Relaxed structures: PdNi5

Films of PdNi5 with (10-10) faces were cut to different thicknesses. Each has the bulk's composition, and bare surfaces. Indices refer to the conventional cell of the ordered crystal (P-3m1). On the cubic axes of the simpler crystal in which Ni and Pd aren't told apart, (10-10) is of the type {211}. The in-plane lattice was held at the bulk's, and all atoms relaxed.

PdNi5 (P-3m1), spin-polarized, relaxed in r2SCAN:
{"group": "P-3m1", "cell": {"a": 2.545, "c": 12.221}, "sites": [["Ni", "1a", 0, 0, 0], ["Ni", "2d", "1/3", "2/3", 0.1612], ["Ni", "2d", "1/3", "2/3", 0.6796], ["Pd", "1b", 0, 0, 0.5]]}

PdNi5 (P-3m1), spin-polarized, relaxed in r2SCAN+rVV10:
{"group": "P-3m1", "cell": {"a": 2.536, "c": 12.176}, "sites": [["Ni", "1a", 0, 0, 0], ["Ni", "2d", "1/3", "2/3", 0.1612], ["Ni", "2d", "1/3", "2/3", 0.6795], ["Pd", "1b", 0, 0, 0.5]]}

The (10-10) surface of PdNi5 (P-3m1), 4.4 Å film, spin-polarized, relaxed in r2SCAN:
12
Lattice="2.5454 0 0 0 12.2209 0 0 0 16.6532" pbc="T T F"
Ni 0 8.236 6.616
Ni 0 1.975 6.76
Pd 1.273 6.098 7.091
Ni 1.273 0.036 7.296
Ni 0 10.232 7.859
Ni 0 4.001 7.996
Ni 1.273 8.22 8.657
Ni 1.273 1.989 8.794
Ni 0 12.185 9.358
Pd 0 6.123 9.562
Ni 1.273 10.246 9.893
Ni 1.273 3.985 10.037

The (10-10) surface of PdNi5 (P-3m1), 4.4 Å film, spin-polarized, relaxed in PBEsol:
12
Lattice="2.531 0 0 0 12.1557 0 0 0 16.6532" pbc="T T F"
Ni 0 8.15 6.669
Ni 0 1.931 6.824
Pd 1.266 6.027 7.118
Ni 1.266 12.154 7.312
Ni 0 10.168 7.82
Ni 0 3.97 7.973
Ni 1.266 8.185 8.68
Ni 1.266 1.988 8.834
Ni 0 0.002 9.341
Pd 0 6.129 9.536
Ni 1.266 10.225 9.829
Ni 1.266 4.006 9.984

The (10-10) surface of PdNi5 (P-3m1), 4.4 Å film, spin-polarized, relaxed in r2SCAN+rVV10:
12
Lattice="2.5359 0 0 0 12.1762 0 0 0 16.6532" pbc="T T F"
Ni 0 8.209 6.614
Ni 0 1.974 6.762
Pd 1.268 6.073 7.094
Ni 1.268 0.036 7.295
Ni 0 10.196 7.858
Ni 0 3.988 8.001
Ni 1.268 8.188 8.653
Ni 1.268 1.98 8.795
Ni 0 12.14 9.358
Pd 0 6.103 9.559
Ni 1.268 10.202 9.891
Ni 1.268 3.968 10.039

The (10-10) surface of PdNi5 (P-3m1), 6.6 Å film, spin-polarized, relaxed in r2SCAN:
18
Lattice="2.5454 0 0 0 12.2209 0 0 0 18.8451" pbc="T T F"
Ni 0 8.208 6.693
Ni 0 1.913 6.772
Pd 1.273 6.036 6.995
Ni 1.273 12.198 7.359
Ni 0 10.231 7.942
Ni 0 3.968 7.98
Ni 1.273 8.246 8.716
Ni 1.273 2.009 8.792
Ni 0 0 9.423
Pd 0 6.11 9.423
Ni 1.273 3.975 10.129
Ni 1.273 10.212 10.053
Ni 0 1.99 10.903
Ni 0 8.253 10.866
Ni 1.273 0.023 11.486
Pd 1.273 6.185 11.85
Ni 0 10.308 12.073
Ni 0 4.012 12.152

The (10-10) surface of PdNi5 (P-3m1), 6.6 Å film, spin-polarized, relaxed in PBEsol:
18
Lattice="2.531 0 0 0 12.1557 0 0 0 18.8451" pbc="T T F"
Ni 0 8.151 6.702
Ni 0 1.894 6.799
Pd 1.266 5.987 7.026
Ni 1.266 12.117 7.377
Ni 0 10.156 7.941
Ni 0 3.936 7.988
Ni 1.266 8.191 8.705
Ni 1.266 1.996 8.798
Ni 0 0 9.423
Pd 0 6.078 9.423
Ni 1.266 10.16 10.047
Ni 1.266 3.965 10.14
Ni 0 2 10.904
Ni 0 8.22 10.857
Ni 1.266 0.038 11.469
Pd 1.266 6.169 11.819
Ni 0 10.262 12.046
Ni 0 4.005 12.143

The (10-10) surface of PdNi5 (P-3m1), 6.6 Å film, spin-polarized, relaxed in r2SCAN+rVV10:
18
Lattice="2.5359 0 0 0 12.1762 0 0 0 18.8451" pbc="T T F"
Ni 0 8.185 6.69
Ni 0 1.914 6.775
Pd 1.268 6.017 7.004
Ni 1.268 12.156 7.361
Ni 0 10.194 7.945
Ni 0 3.956 7.986
Ni 1.268 8.214 8.713
Ni 1.268 2.003 8.794
Ni 0 0 9.423
Pd 0 6.088 9.423
Ni 1.268 3.962 10.132
Ni 1.268 10.174 10.051
Ni 0 1.982 10.9
Ni 0 8.221 10.86
Ni 1.268 0.02 11.484
Pd 1.268 6.159 11.841
Ni 0 10.262 12.07
Ni 0 3.991 12.155

The (10-10) surface of PdNi5 (P-3m1), 8.8 Å film, spin-polarized, relaxed in r2SCAN:
24
Lattice="2.5454 0 0 0 12.2209 0 0 0 21.037" pbc="T T F"
Ni 0 1.89 6.734
Ni 0 8.229 6.698
Pd 1.273 6.034 6.918
Ni 1.273 12.191 7.398
Ni 0 3.942 7.976
Ni 0 10.231 8.003
Ni 1.273 8.245 8.712
Ni 1.273 1.976 8.76
Pd 0 6.072 9.327
Ni 0 12.198 9.494
Ni 1.273 10.197 10.148
Ni 1.273 3.963 10.164
Ni 0 2.024 10.889
Ni 0 8.258 10.873
Ni 1.273 0.023 11.543
Pd 1.273 6.149 11.71
Ni 0 3.976 12.325
Ni 0 10.245 12.277
Ni 1.273 1.99 13.034
Ni 1.273 8.279 13.061
Ni 0 0.029 13.639
Pd 0 6.187 14.119
Ni 1.273 3.992 14.339
Ni 1.273 10.33 14.303

The (10-10) surface of PdNi5 (P-3m1), 8.8 Å film, spin-polarized, relaxed in PBEsol:
24
Lattice="2.531 0 0 0 12.1557 0 0 0 21.037" pbc="T T F"
Ni 0 1.86 6.796
Ni 0 8.121 6.76
Pd 1.266 5.943 6.962
Ni 1.266 12.103 7.425
Ni 0 3.899 7.977
Ni 0 10.15 8
Ni 1.266 1.973 8.803
Ni 1.266 8.201 8.753
Pd 0 6.05 9.337
Ni 0 12.136 9.488
Ni 1.266 10.162 10.135
Ni 1.266 3.949 10.158
Ni 0 1.994 10.902
Ni 0 8.207 10.879
Ni 1.266 0.019 11.549
Pd 1.266 6.105 11.7
Ni 0 10.183 12.234
Ni 0 3.955 12.285
Ni 1.266 2.006 13.037
Ni 1.266 8.256 13.06
Ni 0 0.053 13.612
Pd 0 6.213 14.075
Ni 1.266 10.296 14.241
Ni 1.266 4.035 14.277

The (10-10) surface of PdNi5 (P-3m1), 8.8 Å film, spin-polarized, relaxed in r2SCAN+rVV10:
24
Lattice="2.5359 0 0 0 12.1762 0 0 0 21.037" pbc="T T F"
Ni 0 1.892 6.741
Ni 0 8.206 6.701
Pd 1.268 6.015 6.931
Ni 1.268 12.15 7.403
Ni 0 3.93 7.984
Ni 0 10.195 8.008
Ni 1.268 8.214 8.714
Ni 1.268 1.97 8.767
Pd 0 6.052 9.332
Ni 0 12.155 9.495
Ni 1.268 10.16 10.147
Ni 1.268 3.95 10.167
Ni 0 2.016 10.89
Ni 0 8.226 10.87
Ni 1.268 0.022 11.542
Pd 1.268 6.124 11.705
Ni 0 3.962 12.323
Ni 0 10.206 12.27
Ni 1.268 1.981 13.029
Ni 1.268 8.246 13.053
Ni 0 0.026 13.634
Pd 0 6.162 14.106
Ni 1.268 3.97 14.336
Ni 1.268 10.284 14.296
